Relaxed structures: PdNiGe2

A uniaxial stress strained PdNiGe2 along [010]. Positive strain is tensile. Indices refer to the conventional cell of the ordered crystal (Pmc21). The atoms and the rest of the lattice relaxed, so that the only stress is the imposed one.

PdNiGe2 (Pmc21), relaxed in LDA (VASP):
{"group": "Pmc2_1", "cell": {"a": 3.444, "b": 5.966, "c": 5.531}, "sites": [["Ge", "2a", 0, 0.3121, 0.1843], ["Ge", "2b", 0.5, 0.1458, 0.8103], ["Ni", "2a", 0, 0.057, 0.5076], ["Pd", "2b", 0.5, 0.4339, 0.4978]]}

PdNiGe2 (Pmc21), -0.75% uniaxial strain along [010], relaxed in PBEsol (Quantum ESPRESSO):
{"group": "Pmc2_1", "cell": {"a": 3.472, "b": 5.964, "c": 5.568}, "sites": [["Ge", "2a", 0, 0.3128, 0.183], ["Ge", "2b", 0.5, 0.1457, 0.812], ["Ni", "2a", 0, 0.0577, 0.5079], ["Pd", "2b", 0.5, 0.4332, 0.4971]]}

PdNiGe2 (Pmc21), -1.5% uniaxial strain along [010], relaxed in PBEsol (Quantum ESPRESSO):
{"group": "Pmc2_1", "cell": {"a": 3.496, "b": 5.919, "c": 5.562}, "sites": [["Ge", "2a", 0, 0.3145, 0.1828], ["Ge", "2b", 0.5, 0.144, 0.8124], ["Ni", "2a", 0, 0.0578, 0.5083], ["Pd", "2b", 0.5, 0.4326, 0.4966]]}

PdNiGe2 (Pmc21), -2.25% uniaxial strain along [010], relaxed in PBEsol (Quantum ESPRESSO):
{"group": "Pmc2_1", "cell": {"a": 3.514, "b": 5.874, "c": 5.563}, "sites": [["Ge", "2a", 0, 0.3162, 0.1827], ["Ge", "2b", 0.5, 0.1425, 0.8128], ["Ni", "2a", 0, 0.0579, 0.5085], ["Pd", "2b", 0.5, 0.432, 0.496]]}

PdNiGe2 (Pmc21), -2.25% uniaxial strain along [010], relaxed in LDA (VASP):
{"group": "Pmc2_1", "cell": {"a": 3.5, "b": 5.831, "c": 5.534}, "sites": [["Ge", "2a", 0, 0.3168, 0.1839], ["Ge", "2b", 0.5, 0.1416, 0.8116], ["Ni", "2a", 0, 0.0574, 0.5083], ["Pd", "2b", 0.5, 0.4321, 0.4962]]}

PdNiGe2 (Pmc21), -2.25% uniaxial strain along [010], other dimensions held, relaxed in PBEsol (Quantum ESPRESSO):
{"group": "Pmc2_1", "cell": {"a": 3.453, "b": 5.874, "c": 5.567}, "sites": [["Ge", "2a", 0, 0.3134, 0.182], ["Ge", "2b", 0.5, 0.145, 0.8133], ["Ni", "2a", 0, 0.0592, 0.509], ["Pd", "2b", 0.5, 0.4323, 0.4957]]}
